Relaxed structures from a DFT study of interstitial Mo in GeO2 (P3121)

They can include metastable forms and reference structures, such as a clean host or a free molecule. Learned potentials proposed many of the starting structures, and made any amorphous part.

A periodic cell (Ge54MoO108, charge +4, atomic moments summing to 1.8 μB), relaxed in r2SCAN:
163
Lattice="7.4813 -4.3193 -11.3487 0 8.6387 -11.3487 7.4813 4.3193 11.3487" pbc="T T T"
O 8.022 2.687 -17.56
Ge 6.356 2.427 -17.048
O 5.713 3.995 -16.557
O 6.175 1.39 -15.631
O 3.665 5.686 -15.627
O 8.677 5.745 -15.618
Ge 4.66 4.302 -15.181
Ge 7.214 0.057 -15.147
Ge 9.7 4.385 -15.118
O 8.657 3.06 -14.638
O 6.132 7.38 -14.533
O 8.231 0.404 -13.745
O 5.649 4.656 -13.74
O 10.729 4.755 -13.733
Ge 8.846 1.973 -13.252
Ge 11.436 6.31 -13.306
Ge 6.314 6.168 -13.224
O 5.552 1.698 -12.767
O 8.031 6.016 -12.849
O 3.107 6.229 -12.724
O 10.542 7.021 -11.926
O 8.035 2.659 -11.838
O 5.614 7.011 -11.825
Ge 8.93 6.584 -11.455
Ge 8.764 -1.975 -11.371
Ge 6.36 2.402 -11.362
Ge 11.314 2.461 -11.368
Ge 3.935 6.793 -11.284
O 8.096 8.187 -10.965
O 8.259 -0.379 -10.85
O 5.741 3.984 -10.865
O 10.634 4.008 -10.871
O 13.229 8.294 -10.877
O 3.484 8.442 -10.676
O 8.611 -3.045 -9.962
O 6.179 1.353 -9.95
O 8.665 5.724 -9.958
O 13.664 5.663 -9.963
O 11.087 1.408 -9.936
O 3.732 5.706 -9.92
Ge 7.205 0.008 -9.478
Ge 4.713 4.303 -9.466
Ge 12.22 8.63 -9.468
Ge 9.675 4.348 -9.424
Ge 2.183 8.635 -9.4
Ge 7.217 8.441 -9.322
O 6.149 -1.314 -8.987
O 3.66 2.975 -9
O 1.248 7.219 -9.028
O 11.156 7.31 -9.002
O 8.587 3.066 -8.905
O 6.116 7.186 -8.904
O 8.225 0.368 -8.074
O 8.294 8.966 -8.086
O 13.224 9.009 -8.063
O 5.692 4.58 -8.007
O 10.702 4.709 -8.049
O 3.171 9.024 -7.985
Ge 6.347 -2.371 -7.586
Ge 3.811 1.904 -7.603
Ge 8.836 1.935 -7.57
Ge 1.357 6.216 -7.559
Ge 11.347 6.279 -7.576
Ge 6.304 6.13 -7.461
O 8.039 -2.554 -7.106
O 10.515 1.718 -7.097
O 3.032 6.018 -7.056
O 8.013 6.029 -7.085
O 13.016 6.037 -7.091
O 5.468 1.616 -7.004
O 5.557 -1.693 -6.152
O 10.505 -1.543 -6.219
O 3.061 2.629 -6.179
O 13.031 2.661 -6.173
O 10.509 7.006 -6.197
O 8.003 2.503 -6.095
O 5.504 6.918 -6.11
Ge 3.866 -1.96 -5.729
Ge 8.854 -1.894 -5.704
Ge 1.377 2.45 -5.685
Ge 11.352 2.438 -5.712
Ge 6.303 2.467 -5.739
Ge 3.806 6.758 -5.659
Ge 8.839 6.783 -5.706
O 3.161 -0.388 -5.355
O 10.724 4.026 -5.278
O 0.754 4.016 -5.2
O 5.822 4.036 -5.165
O 3.213 8.346 -5.192
O 8.18 8.337 -5.223
O 8.263 -0.291 -5.142
O 1.232 1.394 -4.273
O 11.154 1.377 -4.308
O 8.636 5.717 -4.307
O 6.195 10.039 -4.264
O 3.644 5.696 -4.245
O 6.093 1.317 -4.144
Ge 2.203 -0.018 -3.918
Ge 12.232 0.052 -3.852
Ge 9.748 4.441 -3.88
Ge 7.26 -0.076 -3.76
Ge 4.797 4.477 -3.773
Ge 7.25 8.714 -3.765
O 8.74 3.035 -3.399
O 11.173 -1.264 -3.338
O 3.93 2.993 -3.316
O 13.649 3.04 -3.327
O 11.125 7.285 -3.322
O 8.645 11.703 -3.267
O 6.181 7.421 -3.233
Ge 4.687 1.5 -2.886
O 3.492 0.268 -2.697
O 13.264 0.383 -2.463
O 10.691 4.699 -2.411
O 5.805 4.773 -2.379
O 8.33 9.063 -2.406
O 8.104 0.542 -2.255
Ge 13.878 1.951 -1.963
Ge 9.195 2.132 -1.998
Ge 6.402 6.348 -1.852
Ge 11.359 6.258 -1.897
Ge 8.895 10.64 -1.877
O 0.588 1.678 -1.479
O 10.797 1.706 -1.508
O 3.044 6.054 -1.413
O 8.074 6.078 -1.401
O 5.603 10.371 -1.425
O 5.566 1.375 -1.308
Ge 7.205 0.95 -0.564
O 3.012 2.395 -0.481
O 8.21 2.394 -0.537
O 13.166 2.626 -0.479
O 10.576 6.963 -0.482
O 8.086 11.309 -0.461
O 5.539 6.926 -0.416
Ge 11.499 2.393 0.01
Ge 8.902 6.741 0.011
Ge 6.404 11.053 0.001
O 10.707 3.913 0.401
Mo 4.536 1.985 0.475
O 5.407 3.633 0.507
O 8.26 8.303 0.494
O 6.285 1.014 1.059
O 11.166 1.307 1.35
O 8.677 5.631 1.369
Ge 9.711 4.286 1.82
Ge 4.698 4.477 1.934
Ge 7.215 8.646 1.874
O 3.818 2.877 2.298
O 8.673 2.947 2.318
O 6.179 7.3 2.351
O 10.73 4.648 3.221
O 5.749 4.72 3.293
O 8.201 8.975 3.307
Ge 8.9 1.942 3.739
Ge 6.396 6.306 3.789
Ge 3.858 1.918 3.855
O 10.562 1.636 4.212
O 5.55 1.686 4.247
O 8.056 6.026 4.276
O 8.057 2.609 5.134
Ge 6.391 2.407 5.653
O 5.714 3.978 6.066

A periodic cell (Ge54MoO108, charge +2), relaxed in r2SCAN:
163
Lattice="7.4813 -4.3193 -11.3487 0 8.6387 -11.3487 7.4813 4.3193 11.3487" pbc="T T T"
O 8.044 2.711 -17.507
Ge 6.374 2.429 -17.021
O 5.709 3.984 -16.538
O 6.218 1.412 -15.582
O 3.635 5.639 -15.62
O 8.651 5.589 -15.616
Ge 4.692 4.316 -15.135
Ge 9.755 4.307 -15.139
Ge 7.24 0.093 -15.038
O 8.808 2.896 -14.678
O 11.075 7.274 -14.684
O 6.13 7.274 -14.635
O 5.704 4.654 -13.724
O 10.725 4.675 -13.7
O 8.197 0.394 -13.564
Ge 8.941 1.958 -13.201
Ge 6.352 6.212 -13.238
Ge 11.32 6.277 -13.241
O 5.594 1.712 -12.806
O 3.013 6.028 -12.779
O 8.033 6.005 -12.763
O 8.086 2.759 -11.89
O 5.544 6.88 -11.816
O 10.499 6.975 -11.843
Ge 6.439 2.366 -11.396
Ge 3.858 6.67 -11.367
Ge 8.831 6.704 -11.353
Ge 13.82 6.74 -11.348
Ge 8.32 -1.928 -11.198
O 3.256 8.255 -10.872
O 8.175 8.277 -10.887
O 5.773 3.876 -10.805
O 10.77 4.065 -10.8
O 13.183 8.302 -10.842
O 9.369 0.349 -10.451
O 6.354 1.128 -10.152
O 3.683 5.603 -9.97
O 13.662 5.648 -9.967
O 8.512 -3.154 -9.93
O 8.639 5.654 -9.941
Ge 7.334 -0.235 -9.624
Ge 2.175 8.552 -9.514
Ge 7.206 8.66 -9.468
Ge 4.746 4.306 -9.442
Ge 9.68 4.338 -9.415
Ge 12.165 8.632 -9.433
O 6.095 -1.348 -8.955
O 8.693 2.935 -9.024
O 1.245 7.172 -8.981
O 11.147 7.275 -8.97
O 3.703 2.987 -8.891
O 6.158 7.368 -8.929
O 8.155 0.269 -8.1
O 3.208 9.014 -8.143
O 8.254 9.111 -8.122
O 5.752 4.711 -8.046
O 10.699 4.681 -8.019
O 13.132 8.999 -8.004
O 3.388 0.425 -7.903
Ge 8.806 1.843 -7.629
Ge 6.386 6.274 -7.555
Ge 6.303 -2.384 -7.548
Ge 1.407 6.242 -7.49
Ge 11.369 6.243 -7.549
Ge 3.956 2.037 -7.421
O 10.514 1.658 -7.189
O 7.984 -2.653 -7.077
O 13.044 6.004 -7.059
O 8.069 6.065 -7.085
O 5.642 1.802 -7.042
O 3.072 5.974 -6.992
O 10.467 -1.713 -6.16
O 8.109 2.583 -6.176
O 12.992 2.575 -6.195
O 10.569 6.962 -6.15
O 5.531 -1.659 -6.127
O 5.576 6.955 -6.147
O 3.156 2.675 -5.985
Ge 11.289 2.372 -5.77
Ge 8.785 -1.98 -5.664
Ge 8.892 6.742 -5.672
Ge 3.866 -1.887 -5.617
Ge 6.454 2.417 -5.601
Ge 1.442 2.524 -5.586
Ge 3.923 6.687 -5.616
O 8.189 -0.402 -5.18
O 10.73 3.957 -5.242
O 3.301 8.282 -5.186
O 8.3 8.344 -5.226
O 3.216 -0.334 -5.095
O 5.776 3.951 -5.066
O 0.866 4.086 -5.03
O 11.066 1.336 -4.347
O 8.707 5.684 -4.267
O 6.134 9.956 -4.349
O 6.193 1.343 -4.227
O 3.75 5.668 -4.182
Ge 12.075 -0.021 -3.871
Ge 2.064 -0.004 -3.799
Ge 7.176 -0.046 -3.782
Ge 9.75 4.333 -3.824
Ge 7.25 8.688 -3.85
Ge 4.757 4.318 -3.671
O 8.675 3.012 -3.359
O 6.292 7.27 -3.429
O 13.634 3.07 -3.338
O 11.121 7.318 -3.277
O 8.556 11.573 -3.347
O 3.623 3.095 -3.063
O 13.104 0.363 -2.488
O 8.204 0.344 -2.396
O 10.742 4.673 -2.398
O 8.159 9.016 -2.368
O 2.865 0.405 -2.283
O 5.804 4.742 -2.31
Ge 8.808 1.937 -1.973
Ge 13.743 1.92 -2.015
Ge 6.478 6.328 -1.962
Ge 11.392 6.238 -1.91
Ge 8.812 10.586 -1.895
Ge 3.616 1.89 -1.78
O 5.235 1.257 -1.416
O 0.422 1.675 -1.413
O 10.441 1.731 -1.371
O 5.521 10.405 -1.422
O 3.118 5.983 -1.259
O 8.078 6.01 -1.294
O 7.791 2.616 -0.678
O 5.655 7.228 -0.665
O 12.989 2.579 -0.55
O 8.016 11.298 -0.488
O 10.621 6.888 -0.441
O 2.697 2.62 -0.336
Ge 6.17 2.131 -0.223
Ge 4.036 6.958 -0.086
Ge 11.341 2.357 0.003
O 5.04 3.506 0.02
Ge 8.943 6.779 0.033
O 10.82 3.973 0.511
O 8.355 8.33 0.575
Mo 3.507 4.053 0.973
O 4.258 5.699 1.214
O 11.112 1.33 1.418
O 6.207 1.408 1.39
O 8.786 5.637 1.454
Ge 7.043 4.274 1.663
Ge 7.267 8.701 1.931
Ge 10.005 4.415 1.981
O 6.284 7.296 2.345
O 3.61 3.124 2.48
O 8.734 3.22 2.466
O 6.241 4.667 3.226
O 8.194 9.014 3.397
Ge 3.803 1.882 3.829
Ge 8.862 1.997 3.817
Ge 6.476 6.316 3.816
O 5.506 1.736 4.188
O 10.534 1.819 4.274
O 8.176 6.275 4.281
O 7.977 2.698 5.16
Ge 6.305 2.407 5.628
O 5.601 3.949 6.07
O 8.559 5.678 7.043

A periodic cell (Ge54MoO108, atomic moments summing to 1.8 μB), relaxed in r2SCAN:
163
Lattice="7.4813 -4.3193 -11.3487 0 8.6387 -11.3487 7.4813 4.3193 11.3487" pbc="T T T"
O 7.962 2.603 -17.616
Ge 6.301 2.422 -17.081
O 5.719 4.001 -16.563
O 6.203 1.382 -15.653
O 8.696 5.665 -15.616
O 3.775 5.714 -15.523
Ge 7.271 0.07 -15.19
Ge 9.733 4.295 -15.236
Ge 4.797 4.346 -15.092
O 8.68 3.042 -14.609
O 6.221 7.333 -14.611
O 11.034 4.577 -14.082
O 8.264 0.391 -13.767
O 5.883 4.682 -13.742
Ge 8.893 1.949 -13.24
Ge 6.487 6.256 -13.231
O 5.627 1.669 -12.762
O 3.3 6.028 -12.774
O 8.174 6.046 -12.782
Mo 11.943 7.874 -12.589
O 8.086 2.61 -11.817
O 5.713 6.911 -11.777
O 10.605 6.901 -11.571
Ge 6.408 2.369 -11.344
Ge 4.031 6.694 -11.314
Ge 8.908 6.706 -11.312
O 8.247 -0.385 -10.851
O 5.727 3.918 -10.875
O 3.332 8.248 -10.869
O 10.736 3.902 -10.836
O 8.228 8.267 -10.829
O 13.657 5.581 -10.199
O 8.711 -3.044 -9.979
O 11.12 1.234 -9.957
O 8.604 5.596 -9.964
O 6.198 1.319 -9.937
O 3.747 5.636 -9.928
Ge 7.223 -0.025 -9.459
Ge 4.745 4.265 -9.45
Ge 9.682 4.3 -9.475
Ge 2.27 8.576 -9.497
Ge 7.216 8.597 -9.426
Ge 11.89 8.823 -9.246
O 6.192 -1.377 -9
O 3.688 2.945 -8.972
O 8.634 2.962 -9.002
O 1.212 7.258 -9.034
O 6.165 7.271 -8.95
O 10.964 7.404 -8.826
O 5.778 4.614 -8.061
O 3.256 8.942 -8.077
O 13.19 8.992 -8.062
O 8.212 0.338 -8.04
O 10.633 4.715 -8.04
O 8.211 8.967 -8.013
Ge 6.355 -2.4 -7.565
Ge 3.863 1.849 -7.596
Ge 8.808 1.932 -7.584
Ge 1.311 6.183 -7.641
Ge 6.339 6.204 -7.552
Ge 11.155 6.295 -7.455
O 8.031 -2.625 -7.076
O 5.53 1.633 -7.063
O 10.497 1.744 -7.122
O 2.954 5.837 -7.105
O 12.853 6.048 -7.057
O 7.986 6.022 -6.972
O 5.512 10.256 -7.001
O 10.474 10.231 -6.925
O 13.004 2.779 -6.301
O 5.53 -1.673 -6.186
O 10.537 -1.734 -6.153
O 3.037 2.545 -6.197
O 8.004 2.631 -6.177
O 5.439 6.883 -6.2
O 10.372 7.02 -6.051
Ge 11.322 2.611 -5.834
Ge 8.846 -1.922 -5.676
Ge 1.367 2.364 -5.685
Ge 6.332 2.381 -5.682
Ge 3.772 6.607 -5.747
Ge 3.88 -1.929 -5.626
Ge 8.689 6.795 -5.539
O 3.065 8.18 -5.391
O 10.618 4.121 -5.293
O 3.229 -0.352 -5.193
O 8.24 -0.347 -5.189
O 5.677 3.946 -5.214
O 0.789 3.966 -5.23
O 7.916 8.304 -5.082
O 11.218 1.609 -4.371
O 1.168 1.322 -4.268
O 3.638 5.635 -4.272
O 6.209 1.361 -4.242
O 8.615 5.675 -4.159
O 6.011 9.989 -4.123
Ge 12.18 0.218 -3.992
Ge 2.23 0.005 -3.775
Ge 7.252 0.026 -3.767
Ge 4.69 4.305 -3.792
Ge 9.721 4.364 -3.777
O 13.713 3.048 -3.36
Ge 7.193 8.628 -3.446
O 11.181 -1.036 -3.266
O 3.667 2.952 -3.315
O 6.26 7.134 -3.27
O 11.257 7.322 -3.262
O 8.728 11.602 -3.254
O 8.824 2.952 -3.216
O 8.716 8.891 -2.575
O 13.139 0.561 -2.462
O 10.849 4.668 -2.46
Ge 4.774 10.148 -2.547
O 3.24 0.367 -2.372
O 8.29 0.354 -2.379
O 5.702 4.575 -2.371
Ge 3.901 1.925 -1.898
Ge 13.843 2.118 -1.879
Ge 11.434 6.225 -1.9
Ge 9.106 10.48 -1.923
Ge 8.954 1.88 -1.816
Ge 6.377 6.112 -1.839
O 6.243 9.302 -1.774
O 0.514 1.714 -1.379
O 5.565 1.662 -1.388
O 8.051 5.847 -1.352
O 3.082 6.014 -1.417
O 10.569 1.385 -1.199
O 12.946 2.838 -0.552
O 3.07 2.626 -0.502
O 10.578 6.836 -0.488
O 8.157 11.036 -0.544
O 8.078 2.558 -0.441
O 5.566 6.796 -0.428
Ge 6.397 10.698 -0.443
Ge 6.392 2.332 0.023
Ge 1.407 2.373 0.002
Ge 3.877 6.649 0.028
Ge 8.908 6.583 0.009
Ge 11.433 2.224 0.177
O 12.471 0.32 0.41
O 10.605 3.804 0.399
O 8.278 8.17 0.421
O 5.773 3.904 0.52
O 6.17 1.291 1.432
O 8.725 5.583 1.446
Ge 7.184 8.592 1.742
O 10.936 1.666 1.826
Ge 9.717 4.187 1.879
Ge 4.731 4.272 1.899
O 6.174 7.236 2.256
O 3.7 2.93 2.391
O 8.553 3.037 2.552
O 10.79 4.582 3.238
O 8.095 8.97 3.209
O 5.679 4.692 3.326
Ge 6.359 6.272 3.716
Ge 3.855 1.867 3.787
Ge 8.831 1.887 3.861
O 7.993 5.979 4.292
O 8.008 2.494 5.319
Ge 6.319 2.351 5.718
O 5.804 3.997 6.109

A periodic cell (Ge54MoO108, charge -2, atomic moments summing to 1.8 μB), relaxed in r2SCAN:
163
Lattice="7.4813 -4.3193 -11.3487 0 8.6387 -11.3487 7.4813 4.3193 11.3487" pbc="T T T"
O 8.11 2.529 -17.39
Ge 6.417 2.299 -16.992
O 5.808 3.869 -16.511
O 3.769 5.62 -15.762
O 8.681 5.606 -15.663
Ge 4.752 4.294 -15.172
Ge 7.224 -0.081 -15.086
Ge 9.699 4.292 -15.076
O 6.198 7.214 -14.717
O 8.626 2.987 -14.592
O 11.168 7.283 -14.646
O 8.197 0.362 -13.685
O 5.714 4.659 -13.733
O 10.642 4.707 -13.646
Ge 6.352 6.232 -13.261
Ge 8.809 1.928 -13.186
Ge 11.316 6.27 -13.207
O 5.497 1.73 -12.749
O 3.066 5.993 -12.715
O 8.023 6.005 -12.744
O 5.571 6.972 -11.867
O 7.97 2.681 -11.825
O 10.481 7.007 -11.835
Ge 6.279 2.518 -11.374
Ge 13.839 6.734 -11.381
Ge 3.878 6.817 -11.373
Ge 11.339 2.428 -11.305
Ge 8.804 6.762 -11.349
Ge 8.592 -1.998 -11.001
O 3.224 8.363 -11
O 7.914 -0.325 -10.879
O 5.66 4.104 -10.927
O 8.162 8.336 -10.909
O 13.109 8.273 -10.948
O 10.686 4 -10.845
O 11.318 1.404 -9.882
O 6.06 1.58 -9.897
O 8.642 5.715 -9.935
O 13.691 5.732 -9.931
O 3.678 5.811 -9.926
Ge 7.099 8.824 -9.579
O 7.669 -2.831 -9.53
Ge 4.715 4.469 -9.47
Ge 12.136 8.645 -9.521
Ge 7.024 0.177 -9.448
Ge 9.694 4.39 -9.441
O 3.667 3.154 -8.961
O 11.137 7.293 -8.983
O 6.113 7.481 -8.977
O 8.651 3.067 -8.949
Ge 1.824 9.265 -8.874
O 5.891 -0.991 -8.793
O 1.149 7.609 -8.748
O 8.125 9.164 -8.172
O 8.198 0.445 -8.135
O 0.855 4.824 -8.104
O 5.788 4.82 -8.111
O 13.128 9.018 -8.123
O 10.726 4.716 -8.044
Ge 6.543 -2.414 -7.929
Ge 3.884 2.03 -7.615
Ge 8.835 1.979 -7.568
Ge 11.399 6.273 -7.568
Ge 6.383 6.4 -7.606
O 3.162 9.081 -7.562
Ge 1.46 6.378 -7.536
O 8.216 -2.65 -7.176
O 10.497 1.726 -7.071
O 5.566 1.827 -7.139
O 13.071 6.007 -7.086
O 8.066 6.142 -7.139
O 3.116 6.052 -7.024
O 5.78 -1.952 -6.308
O 3.07 2.652 -6.178
O 8.023 2.669 -6.155
O 13.02 2.68 -6.169
O 10.578 6.944 -6.153
O 5.596 6.977 -6.133
O 10.589 -1.501 -6.029
Ge 4.091 -2.039 -5.869
Ge 8.907 -1.94 -5.68
Ge 1.42 2.324 -5.657
Ge 6.349 2.41 -5.669
Ge 11.357 2.389 -5.685
Ge 8.893 6.73 -5.695
Ge 3.941 6.682 -5.593
O 3.386 -0.483 -5.412
O 8.181 -0.405 -5.254
O 10.718 3.948 -5.167
O 8.281 8.3 -5.181
O 0.772 3.866 -5.117
O 5.712 3.926 -5.06
O 3.348 8.234 -5.014
O 6.112 1.235 -4.383
O 1.353 1.182 -4.325
O 11.169 1.31 -4.299
O 13.639 5.536 -4.274
O 8.654 5.646 -4.321
O 3.723 5.614 -4.207
O 6.294 10.038 -4.211
Ge 2.477 -0.129 -3.934
Ge 7.176 -0.046 -3.845
Ge 12.203 -0.008 -3.772
Ge 9.667 4.3 -3.796
Ge 7.279 8.651 -3.768
Ge 4.676 4.229 -3.644
O 8.82 11.586 -3.364
O 13.684 2.896 -3.254
O 8.605 2.98 -3.332
O 6.199 7.339 -3.316
O 11.153 7.303 -3.341
O 3.58 2.978 -3.121
O 3.637 0.2 -2.676
O 8.222 0.321 -2.473
O 10.659 4.701 -2.387
O 8.275 9.006 -2.357
O 13.147 0.333 -2.325
O 5.725 4.725 -2.291
Ge 8.747 1.91 -1.918
Ge 6.341 6.315 -1.882
Ge 11.309 6.268 -1.92
Ge 8.903 10.597 -1.91
Ge 3.896 1.761 -1.782
Ge 13.787 1.89 -1.795
O 5.734 1.934 -1.661
O 10.447 1.695 -1.47
O 8.022 6.099 -1.399
O 5.5 10.294 -1.377
O 2.991 6.025 -1.32
O 0.436 1.65 -1.182
O 8.011 11.318 -0.564
O 8.042 2.611 -0.486
O 12.884 2.648 -0.485
O 10.516 7.019 -0.536
O 5.496 7.063 -0.53
Ge 6.27 2.744 -0.146
Ge 11.205 2.395 -0.042
Ge 8.848 6.816 -0.013
O 4.397 3.329 0.195
O 10.637 3.99 0.445
O 8.212 8.383 0.463
Mo 3.46 1.639 0.772
O 6.505 4.237 0.861
O 5.963 1.39 1.135
O 11.045 1.303 1.339
O 8.762 5.856 1.457
Ge 4.919 4.318 1.74
Ge 9.687 4.425 1.868
Ge 7.261 8.728 1.917
O 8.679 3.099 2.408
O 6.243 7.388 2.417
O 3.872 2.907 2.506
O 10.746 4.79 3.229
O 5.598 4.744 3.372
Ge 8.928 1.986 3.744
Ge 6.354 6.265 3.784
Ge 3.983 1.973 4.035
O 10.595 1.613 4.15
O 8.03 6.018 4.286
O 5.684 1.752 4.38
O 8.191 2.666 5.209
Ge 6.539 2.464 5.753
O 5.834 4.001 6.234

A periodic cell (Ge54MoO108, charge +6), relaxed in r2SCAN:
163
Lattice="7.4813 -4.3193 -11.3487 0 8.6387 -11.3487 7.4813 4.3193 11.3487" pbc="T T T"
O 8.097 2.717 -17.458
Ge 6.414 2.437 -16.999
O 5.744 3.975 -16.487
O 6.233 1.345 -15.61
O 3.704 5.659 -15.589
O 8.714 5.713 -15.526
Ge 7.215 0 -15.094
Ge 4.69 4.281 -15.102
Ge 9.636 4.307 -15.071
O 11.128 7.318 -14.689
O 8.584 3.039 -14.522
O 6.175 7.284 -14.498
O 8.197 0.376 -13.653
O 5.703 4.594 -13.679
O 10.682 4.742 -13.554
Ge 8.573 1.988 -13.108
Ge 6.285 6.143 -13.118
Ge 11.274 6.517 -13.149
O 5.44 1.65 -12.657
O 2.982 5.921 -12.722
O 7.985 5.986 -12.656
O 12.88 6.071 -12.651
O 10.319 1.985 -12.531
Ge 11.107 3.567 -12.165
O 5.461 6.871 -11.752
O 10.361 7.222 -11.846
O 7.816 2.725 -11.726
Ge 8.701 -1.712 -11.422
Ge 3.758 6.702 -11.341
Ge 13.816 6.813 -11.324
Ge 8.715 6.864 -11.307
Ge 6.129 2.449 -11.248
O 3.152 8.32 -10.985
O 8.026 -0.177 -10.919
O 10.494 4.467 -10.855
O 7.973 8.405 -10.881
O 13.179 8.389 -10.893
O 5.505 4.024 -10.809
O 8.936 -2.67 -9.992
O 3.527 5.757 -9.858
O 13.634 5.774 -9.915
O 6.048 1.454 -9.773
O 8.541 5.957 -9.788
Ge 2.255 8.77 -9.544
Ge 7.108 0.092 -9.426
Ge 4.593 4.457 -9.361
Ge 12.21 8.718 -9.443
Ge 9.598 4.633 -9.336
Ge 7.155 8.634 -9.312
O 11.192 7.368 -8.954
O 1.108 7.565 -8.969
O 6.192 -1.293 -8.902
O 8.688 3.165 -8.942
O 3.604 3.095 -8.788
O 6.086 7.344 -8.823
O 8.342 0.441 -8.181
O 3.321 9.067 -8.16
O 0.786 4.866 -8.071
O 13.283 9.011 -8.069
O 5.662 4.704 -7.975
O 10.761 4.774 -8.039
O 8.275 8.985 -8.016
Ge 8.872 2.013 -7.654
Ge 3.989 1.923 -7.561
Ge 1.368 6.463 -7.607
Ge 6.424 -2.399 -7.536
Ge 6.368 6.243 -7.477
Ge 11.432 6.341 -7.539
O 10.693 1.684 -7.312
O 3.061 6.22 -7.161
O 8.122 -2.625 -7.09
O 13.094 6.047 -7.053
O 5.605 1.52 -6.967
O 8.047 5.945 -7.038
O 13.175 2.721 -6.161
O 5.633 -1.74 -6.104
O 8.197 2.435 -6.077
O 10.572 6.963 -6.13
O 10.615 -1.784 -6.042
O 3.212 2.693 -5.966
O 5.562 6.886 -6.037
Ge 3.941 -2.026 -5.709
Ge 8.913 -1.97 -5.669
Ge 11.531 2.429 -5.674
Ge 3.857 6.721 -5.682
Ge 8.901 6.691 -5.673
Ge 6.516 2.226 -5.642
Ge 1.408 2.349 -5.544
O 3.239 -0.444 -5.321
O 10.652 3.878 -5.312
O 8.218 -0.404 -5.186
O 5.824 3.773 -5.194
O 8.228 8.248 -5.206
O 0.906 3.937 -5.03
O 3.335 8.23 -4.943
Ge 4.132 3.794 -4.715
O 3.552 5.407 -4.489
O 11.174 1.249 -4.443
O 8.686 5.619 -4.278
O 6.17 9.966 -4.294
O 1.287 1.223 -4.227
O 6.185 1.162 -4.131
Ge 2.252 -0.224 -3.88
Ge 12.247 -0.041 -3.855
Ge 9.707 4.268 -3.841
Ge 7.191 8.61 -3.843
Ge 7.393 -0.223 -3.656
O 8.672 2.913 -3.355
O 6.12 7.254 -3.375
O 13.667 2.953 -3.343
O 11.124 7.26 -3.305
O 8.636 11.523 -3.286
O 3.98 2.842 -3.247
Ge 4.754 1.302 -2.858
O 3.499 0.125 -2.648
O 13.172 0.358 -2.406
O 10.72 4.606 -2.439
O 8.396 0.307 -2.334
O 8.085 8.916 -2.346
Ge 8.95 1.938 -1.908
Ge 13.806 1.924 -1.906
Ge 11.275 6.197 -1.907
Ge 8.793 10.464 -1.867
O 5.09 5.121 -1.794
Ge 6.248 6.571 -1.784
O 5.661 1.214 -1.387
O 0.557 1.755 -1.439
O 10.604 1.767 -1.391
O 7.745 5.964 -1.163
O 2.827 3.387 -0.722
O 7.991 2.653 -0.58
O 5.323 7.539 -0.608
O 13.062 2.661 -0.489
O 10.415 6.891 -0.531
O 7.99 11.276 -0.523
Mo 4.114 4.548 -0.375
Ge 6.463 2.01 -0.051
Ge 11.388 2.464 0.039
Ge 8.788 6.73 0.077
O 5.375 3.492 0.227
O 10.743 4.035 0.519
O 8.207 8.34 0.477
O 3.832 5.49 1.175
O 11.172 1.422 1.441
O 6.134 1.363 1.524
O 8.661 5.693 1.501
Ge 9.728 4.357 1.931
Ge 7.253 8.81 1.888
O 8.72 3 2.405
O 6.255 7.438 2.385
O 3.583 3.237 2.664
Ge 4.133 4.865 2.863
O 5.806 4.896 3.311
O 10.718 4.74 3.366
Ge 3.926 1.923 3.842
Ge 8.946 1.911 3.782
Ge 6.58 6.431 3.767
O 10.622 1.609 4.228
O 5.619 1.719 4.234
O 8.239 6.13 4.271
O 8.134 2.606 5.2
Ge 6.457 2.363 5.655
O 5.779 3.936 6.104
